Relaxed structures: Sc4FeAl3

Films of Sc4FeAl3 with (110) faces were cut to different thicknesses. Each has the bulk's composition, and bare surfaces. Indices refer to the conventional cell of the ordered crystal (P4/mmm). The in-plane lattice was held at the bulk's, and all atoms relaxed.

The (110) surface of Sc4FeAl3 (P4/mmm), 4.5 Å film, relaxed in PBEsol:
16
Lattice="13.7713 0 0 0 4.5343 0 0 0 15.2647" pbc="T T F"
Sc 5.296 2.267 6.015
Sc 8.475 2.267 6.015
Sc 1.658 2.267 6.388
Sc 12.114 2.267 6.388
Al 3.719 0 6.8
Al 6.886 0 6.776
Al 10.052 0 6.8
Fe 0 0 7.326
Fe 0 2.267 7.939
Al 3.719 2.267 8.464
Al 6.886 2.267 8.488
Al 10.052 2.267 8.464
Sc 1.658 0 8.876
Sc 12.114 0 8.876
Sc 5.296 0 9.25
Sc 8.475 0 9.25

The (110) surface of Sc4FeAl3 (P4/mmm), 6.8 Å film, relaxed in PBEsol:
24
Lattice="13.7713 0 0 0 4.5343 0 0 0 17.5294" pbc="T T F"
Sc 1.448 2.267 6.448
Sc 12.324 2.267 6.448
Al 3.221 0 6.506
Al 6.886 0 6.532
Al 10.55 0 6.506
Sc 5.06 2.267 6.454
Sc 8.712 2.267 6.454
Fe 0 0 6.702
Sc 1.412 0 8.765
Sc 5.005 0 8.765
Sc 8.766 0 8.765
Sc 12.36 0 8.765
Fe 0 2.267 8.765
Al 3.189 2.267 8.765
Al 6.886 2.267 8.765
Al 10.582 2.267 8.765
Fe 0 0 10.828
Al 3.221 0 11.023
Al 6.886 0 10.998
Al 10.55 0 11.023
Sc 1.448 2.267 11.082
Sc 5.06 2.267 11.075
Sc 8.712 2.267 11.075
Sc 12.324 2.267 11.082

The (110) surface of Sc4FeAl3 (P4/mmm), 9.1 Å film, spin-polarized, relaxed in PBEsol:
32
Lattice="13.7713 0 0 0 4.5343 0 0 0 19.7941" pbc="T T F"
Sc 5.109 2.267 6.313
Sc 8.662 2.267 6.313
Sc 1.472 2.267 6.439
Sc 12.299 2.267 6.439
Al 6.886 0 6.547
Al 3.295 0 6.567
Al 10.477 0 6.567
Fe 0 0 6.755
Al 6.886 2.267 8.614
Fe 0 2.267 8.673
Al 3.273 2.267 8.651
Al 10.498 2.267 8.651
Sc 1.456 0 8.803
Sc 12.315 0 8.803
Sc 5.07 0 8.855
Sc 8.702 0 8.855
Sc 5.07 2.267 10.939
Sc 8.702 2.267 10.939
Sc 1.456 2.267 10.991
Sc 12.315 2.267 10.991
Fe 0 0 11.121
Al 3.273 0 11.143
Al 10.498 0 11.143
Al 6.886 0 11.18
Fe 0 2.267 13.039
Al 3.295 2.267 13.228
Al 6.886 2.267 13.247
Al 10.477 2.267 13.228
Sc 1.472 0 13.355
Sc 12.299 0 13.355
Sc 5.109 0 13.481
Sc 8.662 0 13.481

The (110) surface of Sc4FeAl3 (P4/mmm), 11.3 Å film, relaxed in PBEsol:
40
Lattice="13.7713 0 0 0 4.5343 0 0 0 22.0588" pbc="T T F"
Sc 5.072 2.267 6.389
Sc 8.7 2.267 6.389
Al 3.231 0 6.535
Al 10.541 0 6.535
Sc 1.441 2.267 6.452
Sc 12.33 2.267 6.452
Al 6.886 0 6.557
Fe 0 0 6.715
Fe 0 2.267 8.742
Al 3.223 2.267 8.71
Al 6.886 2.267 8.7
Al 10.548 2.267 8.71
Sc 1.421 0 8.773
Sc 5.029 0 8.803
Sc 8.742 0 8.803
Sc 12.351 0 8.773
Fe 0 0 11.029
Al 3.227 0 11.029
Al 6.886 0 11.029
Al 10.544 0 11.029
Sc 1.443 2.267 11.029
Sc 5.053 2.267 11.029
Sc 8.718 2.267 11.029
Sc 12.328 2.267 11.029
Sc 1.421 0 13.285
Sc 5.029 0 13.256
Sc 8.742 0 13.256
Sc 12.351 0 13.285
Fe 0 2.267 13.317
Al 3.223 2.267 13.349
Al 10.548 2.267 13.349
Al 6.886 2.267 13.359
Fe 0 0 15.344
Al 3.231 0 15.524
Al 6.886 0 15.502
Al 10.541 0 15.524
Sc 1.441 2.267 15.607
Sc 12.33 2.267 15.607
Sc 5.072 2.267 15.67
Sc 8.7 2.267 15.67
